Trigonal SnSiO4 from first principles

SnSiO4 was built from SiO2 (P6322) by replacing 50% of the Si by Sn in an ordered pattern, then rearranging the Sn and Si atoms into a pattern of space group P312.

Structure relaxed by HSE06 in the program VASP. Relaxed separately: r2SCAN (VASP).

Computing times, on virtual CPUs of a shared Intel Xeon server
Method | k-points | One run
HSE06 (VASP) | 3×3×1 | 10 min on 16 CPUs
r2SCAN (VASP) | 4×4×1 | 4.5 min on 2 CPUs
rSCAN (VASP) | 4×4×1 | 22 min on 1 CPU
mTASK (VASP) | 4×4×1 | 28 min on 1 CPU
RS-DDH (VASP) | 3×3×1 | 3.4 min on 16 CPUs
HSE06+BSE (VASP) | 5×5×1 | 22 min on 16 CPUs
One run is the wall time to compute the 24-atom cell from scratch, at fixed geometry with those k-points, plus any analysis of its bands, orbitals and charges, which differs between methods. One run of RS-DDH (VASP) leaves out the run for its permittivity. Semilocal runs correct the energies, forces and stresses of HSE06 (VASP) for a coarse k-mesh, and a single run's time leaves them out. The time of a method with +BSE in its name includes its semilocal bands and screening, but not the run whose gap it borrows.

A machine-learned potential finds that this structure, once disturbed, distorts and gains at least 17 meV per atom. The HSE06 k-mesh is coarse, which can put its gap about 0.05 eV off.

{"space_group": "P312 (No. 149)", "abc_angstrom": [5.378, 5.378, 18.751], "angles": [90, 90, 120], "sites": [["O", "2h", 0.3333, 0.6667, 0.2503], ["O", "1e", 0.6667, 0.3333, 0], ["O", "1f", 0.6667, 0.3333, 0.5], ["O", "6l", 0.6299, 0.0333, 0.3854], ["O", "6l", 0.0334, 0.4027, 0.1354], ["Sn", "2h", 0.3333, 0.6667, 0.3516], ["Si", "2h", 0.3333, 0.6667, 0.1646], ["Sn", "2i", 0.6667, 0.3333, 0.1015], ["Si", "2i", 0.6667, 0.3333, 0.4144]]}

Property | Method and value
Band gap (eV) | HSE06 gives 4.96, r2SCAN gives 3.67
Formation energy (eV/atom) | HSE06 gives −2.153, r2SCAN gives −2.218
Volume per atom (Å³) | HSE06 gives 19.57, r2SCAN gives 19.27
Harmonic-mean electron mass (m_e) | r2SCAN gives 0.672

In HSE06 the gap is nearly direct in this ordered cell; the conduction edge is mainly Sn s, O s and O p. The hybrid RS-DDH in the program VASP disagrees on the band gap, giving 7.18 eV. Excitons were added by the Bethe-Salpeter equation (HSE06+BSE, in VASP), on r2SCAN bands moved rigidly to the gap of HSE06. A supercell's folded zone can make an indirect gap and its exciton count as direct. In tests, such excitons' binding energies lay 10 to 90% above those of published calculations. The ions are held still. In a polar crystal their screening weakens the real binding, at times severalfold if it is well under 1 eV. The equation's k-mesh and limited bands can put its refractive index 5% off, or 10% near the absorption edge. HSE06's gap is often 1 to 3 eV too narrow in a wide-gap crystal, and about 1 eV in a thin film, which puts the excitons too low by as much, and an index up to 15% too high. In HSE06+BSE, the lowest direct exciton's binding energy is 1.78 eV, the lowest bright exciton's energy is 3.56 eV and the mean refractive index at 589 nm is 1.61. The binding energy counts from the smallest direct gap, and that exciton is dark or weak.

At 0 K, the machine-learned potential MACE-MPA-0+D3(BJ) finds it unstable, with imaginary vibration at the zone centre (down to 86i cm⁻¹).